Relaxed structures: GaAl3O6

In GaAl3O6, every Ga atom was replaced by Sc, In or Bi. Each began in the structure of GaAl3O6, and the atoms and the lattice relaxed within its symmetry.

GaAl3O6 (Pm), unstable to distortion according to a learned potential, relaxed in PBEsol (VASP):
{"group": "Pm", "cell": {"a": 4.682, "b": 3.031, "c": 9.771, "beta": 90.27}, "sites": [["Al", "1a", 0.0817, 0, 0.8262], ["Al", "1b", 0.4167, 0.5, 0.3352], ["Al", "1b", 0.58, 0.5, 0.6702], ["Ga", "1a", 0.9177, 0, 0.1663], ["O", "1a", 0.0228, 0, 0.9956], ["O", "1a", 0.2372, 0, 0.2857], ["O", "1a", 0.7549, 0, 0.7271], ["O", "1b", 0.2556, 0.5, 0.7702], ["O", "1b", 0.5131, 0.5, 0.5013], ["O", "1b", 0.7203, 0.5, 0.2222]]}

ScAl3O6 (Pm), unstable to distortion according to a learned potential, relaxed in PBEsol (VASP):
{"group": "Pm", "cell": {"a": 4.755, "b": 3.088, "c": 9.95, "beta": 90.48}, "sites": [["Al", "1a", 0.0876, 0, 0.8177], ["Al", "1b", 0.4133, 0.5, 0.3436], ["Al", "1b", 0.5849, 0.5, 0.6709], ["O", "1a", 0.0376, 0, 0.9867], ["O", "1a", 0.2348, 0, 0.2995], ["O", "1a", 0.7543, 0, 0.7276], ["O", "1b", 0.2558, 0.5, 0.7632], ["O", "1b", 0.5299, 0.5, 0.5042], ["O", "1b", 0.6894, 0.5, 0.2218], ["Sc", "1a", 0.9125, 0, 0.1648]]}

InAl3O6 (Pm), unstable to distortion according to a learned potential, relaxed in PBEsol (VASP):
{"group": "Pm", "cell": {"a": 4.67, "b": 3.103, "c": 10.018, "beta": 91.12}, "sites": [["Al", "1a", 0.1047, 0, 0.8179], ["Al", "1b", 0.3937, 0.5, 0.3485], ["Al", "1b", 0.5981, 0.5, 0.6693], ["In", "1a", 0.8957, 0, 0.1582], ["O", "1a", 0.0802, 0, 0.9857], ["O", "1a", 0.2076, 0, 0.313], ["O", "1a", 0.7653, 0, 0.7277], ["O", "1b", 0.2674, 0.5, 0.7614], ["O", "1b", 0.5433, 0.5, 0.5034], ["O", "1b", 0.6442, 0.5, 0.2149]]}

BiAl3O6 (Pm), relaxed in PBEsol (VASP):
{"group": "Pm", "cell": {"a": 4.481, "b": 3.148, "c": 10.265, "beta": 101.82}, "sites": [["Al", "1a", 0.2573, 0, 0.1745], ["Al", "1b", 0.1214, 0.5, 0.6537], ["Al", "1b", 0.8292, 0.5, 0.3269], ["Bi", "1a", 0.7247, 0, 0.8845], ["O", "1a", 0.1918, 0, 0.004], ["O", "1a", 0.3038, 0, 0.701], ["O", "1a", 0.6496, 0, 0.2598], ["O", "1b", 0.1341, 0.5, 0.2354], ["O", "1b", 0.8539, 0.5, 0.768], ["O", "1b", 0.9342, 0.5, 0.4922]]}

ScAl3O6 (Pm), held on the lattice of GaAl3O6, relaxed in PBEsol (VASP):
{"group": "Pm", "cell": {"a": 4.673, "b": 3.031, "c": 9.765, "beta": 90.27}, "sites": [["Al", "1a", 0.1309, 0, 0.8222], ["Al", "1b", 0.37, 0.5, 0.3464], ["Al", "1b", 0.629, 0.5, 0.6659], ["O", "1a", 0.0379, 0, 0.9897], ["O", "1a", 0.1762, 0, 0.3108], ["O", "1a", 0.8125, 0, 0.7165], ["O", "1b", 0.314, 0.5, 0.7738], ["O", "1b", 0.532, 0.5, 0.5008], ["O", "1b", 0.627, 0.5, 0.2106], ["Sc", "1a", 0.8705, 0, 0.1631]]}
